Relaxed structures: PbSiC2

In PbSiC2, every Pb atom was replaced by Ge or Sn. Each began in the structure of PbSiC2, and the atoms and the lattice relaxed within its symmetry.

PbSiC2 (P3m1), relaxed in PBEsol (VASP):
{"group": "P3m1", "cell": {"a": 3.385, "c": 11.294}, "sites": [["C", "1a", 0, 0, 0.286], ["C", "1b", "1/3", "2/3", 0.717], ["C", "1c", "2/3", "1/3", 0.0053], ["C", "1c", "2/3", "1/3", 0.5022], ["Pb", "1b", "1/3", "2/3", 0.9213], ["Pb", "1c", "2/3", "1/3", 0.2016], ["Si", "1a", 0, 0, 0.4496], ["Si", "1c", "2/3", "1/3", 0.6691]]}

GeSiC2 (P3m1), relaxed in PBEsol (VASP):
{"group": "P3m1", "cell": {"a": 3.151, "c": 10.333}, "sites": [["C", "1a", 0, 0, 0.2582], ["C", "1b", "1/3", "2/3", 0.7417], ["C", "1c", "2/3", "1/3", 0.0009], ["C", "1c", "2/3", "1/3", 0.5004], ["Ge", "1b", "1/3", "2/3", 0.9346], ["Ge", "1c", "2/3", "1/3", 0.1915], ["Si", "1a", 0, 0, 0.4409], ["Si", "1c", "2/3", "1/3", 0.6836]]}

SnSiC2 (P3m1), relaxed in PBEsol (VASP):
{"group": "P3m1", "cell": {"a": 3.32, "c": 10.952}, "sites": [["C", "1a", 0, 0, 0.2765], ["C", "1b", "1/3", "2/3", 0.7252], ["C", "1c", "2/3", "1/3", 0.0036], ["C", "1c", "2/3", "1/3", 0.5011], ["Si", "1a", 0, 0, 0.4464], ["Si", "1c", "2/3", "1/3", 0.6735], ["Sn", "1b", "1/3", "2/3", 0.9263], ["Sn", "1c", "2/3", "1/3", 0.1993]]}

SnSiC2 (P3m1), held on the lattice of PbSiC2, relaxed in PBEsol (VASP):
{"group": "P3m1", "cell": {"a": 3.385, "c": 11.294}, "sites": [["C", "1a", 0, 0, 0.2766], ["C", "1b", "1/3", "2/3", 0.7253], ["C", "1c", "2/3", "1/3", 0.0039], ["C", "1c", "2/3", "1/3", 0.5012], ["Si", "1a", 0, 0, 0.4453], ["Si", "1c", "2/3", "1/3", 0.6726], ["Sn", "1b", "1/3", "2/3", 0.9273], ["Sn", "1c", "2/3", "1/3", 0.1998]]}
